Relaxed structures: Mg4Ag3Ga

In Mg4Ag3Ga, a fraction x of the Ga atoms was replaced by Al. Every composition used one cell of 16 atoms with 2 of these sites, and the atoms and the lattice relaxed.

Mg4Ag3Ga (P4/mmm), relaxed in r2SCAN:
{"group": "P4/mmm", "cell": {"a": 3.335, "c": 13.057}, "sites": [["Ag", "1c", 0.5, 0.5, 0], ["Ag", "2h", 0.5, 0.5, 0.2492], ["Ga", "1d", 0.5, 0.5, 0.5], ["Mg", "2g", 0, 0, 0.1246], ["Mg", "2g", 0, 0, 0.3732]]}

Mg4Ag3Ga (P4/mmm), relaxed in PBEsol:
{"group": "P4/mmm", "cell": {"a": 3.312, "c": 13.056}, "sites": [["Ag", "1c", 0.5, 0.5, 0], ["Ag", "2h", 0.5, 0.5, 0.2482], ["Ga", "1d", 0.5, 0.5, 0.5], ["Mg", "2g", 0, 0, 0.1241], ["Mg", "2g", 0, 0, 0.3718]]}

Mg4Ag3Ga (P4/mmm), relaxed in r2SCAN+rVV10:
{"group": "P4/mmm", "cell": {"a": 3.323, "c": 12.977}, "sites": [["Ag", "1c", 0.5, 0.5, 0], ["Ag", "2h", 0.5, 0.5, 0.2492], ["Ga", "1d", 0.5, 0.5, 0.5], ["Mg", "2g", 0, 0, 0.1246], ["Mg", "2g", 0, 0, 0.3733]]}

Mg4Ag3Ga (P4/mmm), relaxed in HSE06:
{"group": "P4/mmm", "cell": {"a": 3.346, "c": 13.281}, "sites": [["Ag", "1c", 0.5, 0.5, 0], ["Ag", "2h", 0.5, 0.5, 0.2485], ["Ga", "1d", 0.5, 0.5, 0.5], ["Mg", "2g", 0, 0, 0.1242], ["Mg", "2g", 0, 0, 0.3725]]}

Mg8Ag6AlGa (I4/mmm), relaxed in PBEsol:
{"group": "I4/mmm", "cell": {"a": 4.714, "c": 25.875}, "sites": [["Ag", "4e", 0, 0, 0.1264], ["Ag", "4e", 0, 0, 0.25], ["Ag", "4e", 0, 0, 0.3755], ["Al", "2b", 0, 0, 0.5], ["Ga", "2a", 0, 0, 0], ["Mg", "8g", 0, 0.5, 0.0649], ["Mg", "8g", 0, 0.5, 0.1879]]}

Mg8Ag6AlGa (I4/mmm), relaxed in r2SCAN+rVV10:
{"group": "I4/mmm", "cell": {"a": 4.723, "c": 25.804}, "sites": [["Ag", "4e", 0, 0, 0.1259], ["Ag", "4e", 0, 0, 0.2501], ["Ag", "4e", 0, 0, 0.3762], ["Al", "2b", 0, 0, 0.5], ["Ga", "2a", 0, 0, 0], ["Mg", "8g", 0, 0.5, 0.064], ["Mg", "8g", 0, 0.5, 0.1876]]}

Mg8Ag6AlGa (I4/mmm), relaxed in HSE06:
{"group": "I4/mmm", "cell": {"a": 4.775, "c": 26.11}, "sites": [["Ag", "4e", 0, 0, 0.1257], ["Ag", "4e", 0, 0, 0.25], ["Ag", "4e", 0, 0, 0.3762], ["Al", "2b", 0, 0, 0.5], ["Ga", "2a", 0, 0, 0], ["Mg", "8g", 0, 0.5, 0.0639], ["Mg", "8g", 0, 0.5, 0.1875]]}

Mg4Ag3Al (P4/mmm), relaxed in r2SCAN:
{"group": "P4/mmm", "cell": {"a": 3.367, "c": 12.872}, "sites": [["Ag", "1c", 0.5, 0.5, 0], ["Ag", "2h", 0.5, 0.5, 0.2521], ["Al", "1d", 0.5, 0.5, 0.5], ["Mg", "2g", 0, 0, 0.1252], ["Mg", "2g", 0, 0, 0.3717]]}

Mg4Ag3Al (P4/mmm), relaxed in PBEsol:
{"group": "P4/mmm", "cell": {"a": 3.353, "c": 12.813}, "sites": [["Ag", "1c", 0.5, 0.5, 0], ["Ag", "2h", 0.5, 0.5, 0.2508], ["Al", "1d", 0.5, 0.5, 0.5], ["Mg", "2g", 0, 0, 0.1246], ["Mg", "2g", 0, 0, 0.3701]]}

Mg4Ag3Al (P4/mmm), relaxed in r2SCAN+rVV10:
{"group": "P4/mmm", "cell": {"a": 3.354, "c": 12.827}, "sites": [["Ag", "1c", 0.5, 0.5, 0], ["Ag", "2h", 0.5, 0.5, 0.2516], ["Al", "1d", 0.5, 0.5, 0.5], ["Mg", "2g", 0, 0, 0.125], ["Mg", "2g", 0, 0, 0.3713]]}

Mg4Ag3Al (P4/mmm), relaxed in HSE06:
{"group": "P4/mmm", "cell": {"a": 3.389, "c": 12.98}, "sites": [["Ag", "1c", 0.5, 0.5, 0], ["Ag", "2h", 0.5, 0.5, 0.252], ["Al", "1d", 0.5, 0.5, 0.5], ["Mg", "2g", 0, 0, 0.1253], ["Mg", "2g", 0, 0, 0.3721]]}
